Computed properties of CsHfI3 (P63/mmc)

This crystal was derived from CsTiI3 (P63/mmc) by replacing Ti by Hf.

The geometry is from PBEsol (VASP, 450 eV cutoff) under symmetry constraints. Single-point runs followed with the hybrid HSE06 (VASP). Values from the machine-learned potential MACE-MPA-0 follow a separate relaxation.

Computing times, on virtual CPUs of a shared Intel Xeon server
Method | k-points | One run
PBEsol (VASP) | 5×5×5 | not given
r2SCAN (Quantum ESPRESSO) | 5×5×5 | 3.6 min on 12 CPUs
HSE06 (VASP) | 6×6×6 | not given
MACE-MPA-0 | n/a | under 1 s on 1 CPU
One run is the wall time to compute the 10-atom cell from scratch, at fixed geometry with those k-points, plus any analysis of its bands, orbitals and charges, which differs between methods. HSE06 (VASP) takes its exact exchange from every second k-point along each axis.

The formation energy's elemental references include the I2 molecule. HSE06 tends to make a metal's bands too wide and its moments too large, so a GGA is often nearer to measurement. The density of states is a broadened average over interpolated bands, and can be 20% or more from the value at the Fermi level itself.

The crystal is hexagonal (P63/mmc). Its primitive cell in fractional coordinates:
a, b, c = 8.467, 8.467, 6.017 Å; α, β, γ = 90°, 90°, 120°
Hf 0 0 0
Hf 0 0 0.5
I 0.8288 0.6576 0.25
I 0.1712 0.3424 0.75
I 0.1712 0.8288 0.75
I 0.8288 0.1712 0.25
I 0.3424 0.1712 0.25
I 0.6576 0.8288 0.75
Cs 0.3333 0.6667 0.25
Cs 0.6667 0.3333 0.75

Property | Method and value
Formation energy (eV/atom) | PBEsol gives −1.152, MACE-MPA-0 gives −1.087
Volume per atom (Å³) | PBEsol gives 37.36, MACE-MPA-0 gives 41.89
Density of states at E_F (states/eV per atom) | PBEsol gives 0.55, HSE06 gives 0.45

It has no band gap in PBEsol, and the states at the Fermi level are mainly Hf d. It has none in HSE06 either. mBEEF in the program VASP has no result, as it relaxes the crystal to another structure.

At 0 K, MACE-MPA-0 finds it unstable, with imaginary vibration at the zone centre (down to 34i cm⁻¹).